InCuS (Cmme)

This crystal was built from InCuO (Cmme; itself made from Cu2O by substitution) by replacing O by S.

Structure relaxed by LDA in the program VASP. Relaxed separately: the machine-learned potential SevenNet-l3i5.

Computing times, on virtual CPUs of a shared server
Method | k-points | One run
LDA (VASP) | 6×6×8 | 4.5 min on 1 CPU
SevenNet-l3i5 | n/a | under 1 s on 1 CPU
One run is the wall time to compute the 6-atom cell from scratch, at fixed geometry with those k-points, plus any analysis of its bands, orbitals and charges, which differs between methods.

The cell's proportions changed by 39% as it relaxed. A machine-learned potential finds that this structure, once disturbed, distorts and gains at least 111 meV per atom. The density of states is a broadened average over interpolated bands, and can be 20% or more from the value at the Fermi level itself. The formation energy's elemental references include the S8 molecule.

The crystal is orthorhombic, Cmme (No. 67), with a = 5.696 Å, b = 10.065 Å, c = 5.222 Å. Its sites are S 4g (0, 1/4, 0.207); Cu 4f (1/4, 1/4, 1/2); In 4c (0, 0, 0).

At 0 K, local-orbital PBE in the program SIESTA finds a vibration that is very soft or unstable.

Property | Method and value
Formation energy (eV/atom) | LDA gives −0.026, SevenNet-l3i5 gives −0.076
Volume per atom (Å³) | LDA gives 24.95, SevenNet-l3i5 gives 28.28
Density of states at E_F (states/eV per atom) | LDA gives 0.22
Highest phonon at Γ (cm⁻¹) | SevenNet-l3i5 gives 439

It has no band gap in LDA.